Magnetic moments of CsRb2MnF5 (P4/mbm)

The starting structure is that of CsK2PdF5 (P4/mbm), with Pd replaced by Mn, and K replaced by Rb.

VASP relaxed the atoms and the lattice in PBE+U, with PBE PAW potentials (F, Mn_pv, Rb_sv, Cs_sv), a 520 eV cutoff, Gaussian smearing of 0.05 eV, U = 3.9 eV on Mn d and 3×3×4 k-points along the computed cell's own vectors. r2SCAN was run once at that geometry, with no U, from the same starting spins. The spins are collinear and spin–orbit coupling is left out, so no moment has an orbital part. An atom's moment is the part within a sphere round it, so the atoms' moments needn't add up to the cell's. In a test, such moments on V to Ni lay typically 0.2 to 0.4 μB from measured ordered moments. In a test, a search of spin orders like the one below ended with antiparallel spins for three in four known antiferromagnets, and with parallel ones for seven in eight ferromagnets.

Computing times, on virtual CPUs of a shared server
Method | k-points | Work | Runs | Total CPU time
PBE+U (VASP) | 3×3×4 | 1 cell of 18 atoms, relaxed | 3 | 50 min
r2SCAN (VASP) | 3×3×4 | 1 cell of 18 atoms, fixed geometry | 1 | 39 min
A total includes any relaxation, mostly from another method's geometry, and further runs for band edges, spin states, other properties or references, whose cells and meshes can differ.

A machine-learned potential finds that the relaxed structure, once disturbed, distorts and gains about 45 meV per atom or more. The PBE+U formation energy is against the pure elements, each relaxed by the same method but with no U on Mn. It includes the fitted corrections of Wang et al. (2021) that the Materials Project uses: −0.462 eV for each F and −1.668 eV for each Mn. In a test on known compounds, such values lay typically 0.05 eV per atom from measured enthalpies, and over 0.18 in one case of ten. It doesn't show whether the crystal is stable against other compounds.

The crystal is tetragonal (P4/mbm). Its 18-atom cell in extended XYZ format, in Å:
18
Lattice="7.6648 0 0 0 7.6648 0 0 0 6.7324" pbc="T T T"
F 2.811 6.644 5.317
F 4.854 1.021 5.317
F 1.021 2.811 5.317
F 6.644 4.854 5.317
F 2.811 6.644 1.415
F 6.644 4.854 1.415
F 1.021 2.811 1.415
F 4.854 1.021 1.415
F 0 0 3.366
F 3.832 3.832 3.366
Mn 3.832 0 0
Mn 0 3.832 0
Rb 6.299 2.466 3.366
Rb 2.466 1.366 3.366
Rb 1.366 5.199 3.366
Rb 5.199 6.299 3.366
Cs 3.832 3.832 0
Cs 0 0 0

Spin moments in μB, in the same order of atoms:
PBE+U: 0.03 0.03 0.03 0.03 0.03 0.03 0.03 0.03 0.00 0.00 4.61 4.61 0.00 0.00 0.00 0.00 0.00 0.00
r2SCAN: 0.04 0.04 0.04 0.04 0.04 0.04 0.04 0.04 0.00 0.00 4.52 4.52 0.00 0.00 0.00 0.00 0.00 0.00

Property | Method and value
Net spin moment of the 18-atom cell | PBE+U gives 10.00 μB, r2SCAN gives 10.00 μB
Formation energy | PBE+U gives −2.863 eV/atom
Volume | PBE+U gives 21.97 Å³ per atom

In PBE+U the state given has parallel spins, and a gap at the computed k-points. Its spins started with sizes of 5 μB on Mn. The crystal was first relaxed from a start with parallel spins, and one other pattern of signs was then tried at that geometry. The first state is the one given. The other had antiparallel spins that cancel, and lay within 1 meV per atom of Mn of it, above or below. So small a difference leaves the true order open. The relaxation kept the symmetry of the atoms and their starting spins. Any distortions of under 0.02 Å were then averaged out.